Computed properties of Ba3Sr3Sn2O2 (R-3m)

This crystal was built from Ba3SnO (Pm-3m) by making a 1 + 1 superlattice of Ba and Sr (111) planes.

How was it computed?
We optimised the atoms and lattice with plane-wave r2SCAN in VASP, keeping the symmetry. We then ran the hybrid B1WC (VASP) on the result. For comparison we relaxed it with PBEsol (VASP) and the machine-learned potential MACE-MPA-0.

Computing times, on virtual CPUs of a shared Intel Xeon server
Method | k-points | One run
r2SCAN (VASP) | 5×5×5 | not given
r2SCAN (GPAW) | 5×5×5 | 18 min on 8 CPUs
PBEsol (VASP) | 5×5×5 | not given
r2SCAN+D3(BJ) (GPAW) | 5×5×5 | 20 min on 8 CPUs
B1WC (VASP) | 3×3×3 | not given
HSE06 (VASP) | 3×3×3 | not given
MACE-MPA-0 | n/a | under 1 s on 1 CPU
One run is the wall time to compute the 10-atom cell from scratch, at fixed geometry with those k-points, plus any analysis of its bands, orbitals and charges, which differs between methods.

B1WC is a global hybrid on the Wu-Cohen GGA, made for ferroelectric oxides. A review of the runs doubts the band gap from B1WC (VASP), as the k-points may have missed a band edge, or a crossing of bands. A review of the runs doubts the band gap from B1WC (VASP), as the run may have ended in a false, metastable or unconverged electronic or spin state.

Where are the atoms?
The crystal is trigonal (R-3m). Its primitive cell in fractional coordinates:
a, b, c = 7.5, 7.5, 7.524 Å; α, β, γ = 119.89°, 60.11°, 120°
O 0.258 0.742 0.2259
O 0.742 0.258 0.7741
Sn 0 0 0
Sn 0.5 0.5 0.5
Sr 0.5 0.5 0
Sr 0.5 0 0
Sr 0 0.5 0
Ba 0 0 0.5
Ba 0 0.5 0.5
Ba 0.5 0 0.5

What does the calculation predict?
Property | Method and value
Band gap (eV) | r2SCAN gives 0.00, PBEsol gives 0.00, B1WC gives 0.15
Formation energy (eV/atom) | r2SCAN gives −1.662, PBEsol gives −1.539, MACE-MPA-0 gives −1.498
Volume per atom (Å³) | r2SCAN gives 29.98, PBEsol gives 28.89, MACE-MPA-0 gives 30.34
Bulk modulus (GPa) | MACE-MPA-0 gives 45

It has no band gap in r2SCAN.

What is known of its stability?
At 0 K, BEEF-vdW in the program VASP finds no imaginary vibration at the zone centre, though MACE-MPA-0 finds a vibration that is very soft or unstable.